Relaxed structures: Sr2Pd2In

In Sr2Pd2In, a fraction x of the Sr atoms was replaced by Ca. Every composition used one cell of 10 atoms with 4 of these sites, and the atoms and the lattice relaxed.

Sr2Pd2In (C2/c), relaxed in LDA (SIESTA):
{"group": "C2/c", "cell": {"a": 10.194, "b": 5.889, "c": 8.218, "beta": 103.96}, "sites": [["In", "4e", 0, 0.1387, 0.75], ["Pd", "8f", 0.1358, 0.1381, 0.5029], ["Sr", "8f", 0.1476, 0.3568, 0.147]]}

Sr3CaPd4In2 (P1), relaxed in PBEsol (VASP):
10
Lattice="1.2159 -2.941 4.9648 1.2175 2.9774 4.9862 -8.2533 -0.0021 -0.0114" pbc="T T T"
Sr -2.078 -0.82 3.502
Sr -6.154 0.845 3.49
Pd -3.226 2.168 3.649
In -4.965 -2.122 4.95
In -0.859 2.16 4.998
Pd -2.624 -2.117 6.303
Pd -6.709 2.156 6.292
Sr 0.362 -0.816 6.444
Ca -3.778 0.873 6.457
Pd -6.104 0.82 8.588

Sr3CaPd4In2 (P1), relaxed in LDA (SIESTA):
10
Lattice="1.2184 -2.8905 4.8993 1.2196 2.9257 4.9202 -8.1755 -0.0014 -0.034" pbc="T T T"
Sr -6.09 0.845 3.428
Sr -2.045 -0.821 3.452
Pd -3.193 2.121 3.579
In -4.903 -2.056 4.868
In -0.839 2.097 4.927
Pd -2.582 -2.073 6.223
Pd -6.622 2.11 6.196
Ca -3.721 0.876 6.349
Sr 0.375 -0.817 6.352
Pd -6.022 0.811 8.439

SrCaPd2In (Cc), relaxed in PBEsol (VASP):
{"group": "Cc", "cell": {"a": 10.177, "b": 5.841, "c": 8.207, "beta": 104.06}, "sites": [["Ca", "4a", 0.3509, 0.1447, 0.3508], ["In", "4a", 0.499, 0.3571, 0.7493], ["Pd", "4a", 0.1353, 0.1329, 0.0036], ["Pd", "4a", 0.3669, 0.3587, 0.9982], ["Sr", "4a", 0.148, 0.3589, 0.648]]}

SrCaPd2In (Cc), relaxed in LDA (SIESTA):
{"group": "Cc", "cell": {"a": 10.053, "b": 5.739, "c": 8.127, "beta": 104.44}, "sites": [["Ca", "4a", 0.3515, 0.1477, 0.3511], ["In", "4a", 0.4988, 0.352, 0.7491], ["Pd", "4a", 0.1361, 0.1339, 0.0035], ["Pd", "4a", 0.3658, 0.3575, 0.9982], ["Sr", "4a", 0.1478, 0.3565, 0.6481]]}

SrCa3Pd4In2 (P1), relaxed in PBEsol (VASP):
10
Lattice="1.2291 -2.8657 4.8869 1.2206 2.8997 4.9093 -8.162 0.0121 -0.0472" pbc="T T T"
Ca -2.001 -0.82 3.421
Sr -6.093 0.849 3.409
Pd 0.898 -2.085 3.589
In -4.88 -2.01 4.843
In -0.835 2.036 4.918
Pd -2.524 -2.041 6.157
Pd 1.513 2.111 6.231
Ca -3.68 0.87 6.321
Ca 0.345 -0.818 6.355
Pd -1.913 -0.739 8.435

SrCa3Pd4In2 (P1), relaxed in LDA (SIESTA):
10
Lattice="1.2341 -2.8136 4.8214 1.2249 2.8453 4.8427 -8.0854 0.013 -0.0733" pbc="T T T"
Sr -6.022 0.849 3.34
Ca -1.971 -0.822 3.369
Pd 0.895 -2.04 3.539
In -4.817 -1.943 4.757
In -0.814 1.962 4.847
Pd -2.474 -1.995 6.065
Ca -3.627 0.871 6.214
Pd 1.516 2.067 6.157
Ca 0.366 -0.822 6.262
Pd -1.864 -0.73 8.299

Ca2Pd2In (C2/c), relaxed in LDA (SIESTA):
{"group": "C2/c", "cell": {"a": 9.91, "b": 5.574, "c": 8.033, "beta": 105.2}, "sites": [["Ca", "8f", 0.1488, 0.3498, 0.6494], ["In", "4e", 0, 0.161, 0.25], ["Pd", "8f", 0.1343, 0.1387, 0.0024]]}
